Relaxed structures: TiOBr

The amount of Pt in a sheet of TiOBr was varied, by putting it in place of one Ti atom in cells of 24 and 12 atoms. In each cell the atoms and the in-plane lattice relaxed.

A sheet of TiOBr, relaxed in r2SCAN (VASP):
6
Lattice="4.0233 0 0 0 3.3774 0 0 0 18.1557" pbc="T T F"
Br 1.006 2.533 6.486
Ti 1.006 0.844 8.437
O 3.017 0.844 8.538
O 1.006 2.533 9.617
Ti 3.017 2.533 9.719
Br 3.017 0.844 11.67

Pt substituting for Ti in a sheet of TiOBr, 12.5% Pt, relaxed in r2SCAN (VASP):
24
Lattice="-3.9134 6.9123 0 -3.9134 -6.9123 0 0 0 18.1557" pbc="T T F"
Br -2.887 -4.32 6.306
Br -2.983 2.592 6.306
Br -6.848 -0.864 6.358
Br -2.935 -0.864 6.358
Ti -2.889 -2.604 8.308
Ti -6.802 0.876 8.308
Ti -2.981 0.876 8.308
Ti -2.981 4.308 8.308
O -4.892 -2.527 8.549
O -4.892 0.61 8.452
O -0.978 0.799 8.549
O -4.892 4.574 8.452
O -2.956 -4.32 9.149
O -2.914 2.592 9.149
O -6.848 -0.864 9.434
O -2.935 -0.864 9.434
Ti -4.892 -4.32 9.638
Ti -0.978 -0.933 9.84
Ti -4.892 -0.795 9.84
Br -4.892 -2.74 11.599
Br -0.978 1.012 11.599
Pt -4.892 2.592 11.562
Br -4.892 0.325 12.031
Br -4.892 4.859 12.031

Pt substituting for Ti in a sheet of TiOBr, 12.5% Pt, relaxed in PBEsol (VASP):
24
Lattice="-3.9236 6.8438 0 -3.9236 -6.8438 0 0 0 18.1557" pbc="T T F"
Br -2.897 -4.277 6.363
Br -6.866 -0.855 6.397
Br -2.943 -0.855 6.397
Br -2.989 2.566 6.363
Ti -2.9 -2.576 8.349
Ti -6.823 0.865 8.349
Ti -2.986 0.865 8.349
Ti -2.986 4.268 8.349
O -4.904 -2.514 8.52
O -4.904 0.61 8.45
O -0.981 0.803 8.52
O -4.904 4.523 8.45
O -2.938 -4.277 9.202
O -2.947 2.566 9.202
O -6.866 -0.855 9.449
O -2.943 -0.855 9.449
Ti -4.904 -4.277 9.587
Ti -0.981 -0.895 9.781
Ti -4.904 -0.816 9.781
Pt -4.904 2.566 11.501
Br -4.904 -2.721 11.558
Br -0.981 1.01 11.558
Br -4.904 0.308 11.971
Br -4.904 4.825 11.971

Pt substituting for Ti in a sheet of TiOBr, 25% Pt, relaxed in r2SCAN (VASP):
12
Lattice="3.8598 3.45 0 -3.7961 3.3812 0 0 0 18.1557" pbc="T T F"
Br 0.937 2.69 6.255
Br 0.743 6.036 6.336
Ti 0.874 1.059 8.148
O -1.067 4.111 8.332
Ti 0.92 4.431 8.401
O -1.051 1.178 8.569
O 0.882 2.617 9.239
O -2.863 2.807 9.3
Ti -0.939 2.793 9.903
Pt -0.087 5.29 10.674
Br 3.037 4.175 11.715
Br -1.176 3.86 12.21

Pt substituting for Ti in a sheet of TiOBr, 25% Pt, relaxed in PBEsol (VASP):
12
Lattice="3.8295 3.4145 0 -3.7844 3.3666 0 0 0 18.1557" pbc="T T F"
Br 0.932 2.684 6.275
Br 0.722 5.993 6.348
Ti 0.861 1.058 8.164
O -1.071 4.089 8.336
Ti 0.89 4.393 8.397
O -1.051 1.175 8.571
O 0.879 2.604 9.241
O -2.869 2.792 9.29
Ti -0.959 2.757 9.894
Pt -0.082 5.249 10.682
Br -0.797 0.722 11.697
Br -1.185 3.815 12.188
